Relaxed structures: YTaO4

Biaxial strain was applied to YTaO4 in the (001) plane. Positive strain is tensile. The atoms and the rest of the lattice relaxed, so that the only stress is the imposed one.

YTaO4 (P21), +0.8% biaxial strain in the (001) plane, relaxed in PBEsol (VASP):
{"group": "P2_1", "cell": {"a": 5.175, "b": 5.221, "c": 5.303, "beta": 97.99}, "sites": [["O", "2a", 0.0427, 0.1808, 0.5582], ["O", "2a", 0.1296, 0.3896, 0.0992], ["O", "2a", 0.4427, 0.7206, 0.7093], ["O", "2a", 0.4717, 0.7441, 0.2671], ["Ta", "2a", 0.2798, 0.4473, 0.4576], ["Y", "2a", 0.2723, 0.0177, 0.9632]]}

YTaO4 (P21), +1.6% biaxial strain in the (001) plane, relaxed in PBEsol (VASP):
{"group": "P2_1", "cell": {"a": 5.217, "b": 5.263, "c": 5.271, "beta": 98.36}, "sites": [["O", "2a", 0.0419, 0.1819, 0.5573], ["O", "2a", 0.1284, 0.3894, 0.0988], ["O", "2a", 0.4445, 0.7204, 0.7098], ["O", "2a", 0.4729, 0.7434, 0.2663], ["Ta", "2a", 0.279, 0.4469, 0.4579], ["Y", "2a", 0.2723, 0.018, 0.9623]]}

YTaO4 (P21), +2.4% biaxial strain in the (001) plane, relaxed in PBEsol (VASP):
{"group": "P2_1", "cell": {"a": 5.241, "b": 5.304, "c": 5.258, "beta": 98.74}, "sites": [["O", "2a", 0.0983, 0.6106, 0.1274], ["O", "2a", 0.2656, 0.2571, 0.4742], ["O", "2a", 0.2897, 0.7798, 0.5539], ["O", "2a", 0.4437, 0.3175, 0.9587], ["Ta", "2a", 0.4584, 0.5535, 0.2783], ["Y", "2a", 0.0387, 0.4815, 0.7277]]}

YTaO4 (P21), +2.4% biaxial strain in the (001) plane, other dimensions held, relaxed in PBEsol (VASP):
{"group": "P2_1", "cell": {"a": 5.258, "b": 5.304, "c": 5.34, "beta": 97.79}, "sites": [["O", "2a", 0.0407, 0.1935, 0.566], ["O", "2a", 0.1249, 0.3811, 0.1092], ["O", "2a", 0.4454, 0.72, 0.7067], ["O", "2a", 0.4733, 0.7429, 0.2642], ["Ta", "2a", 0.2802, 0.4432, 0.4597], ["Y", "2a", 0.2719, 0.0193, 0.9621]]}
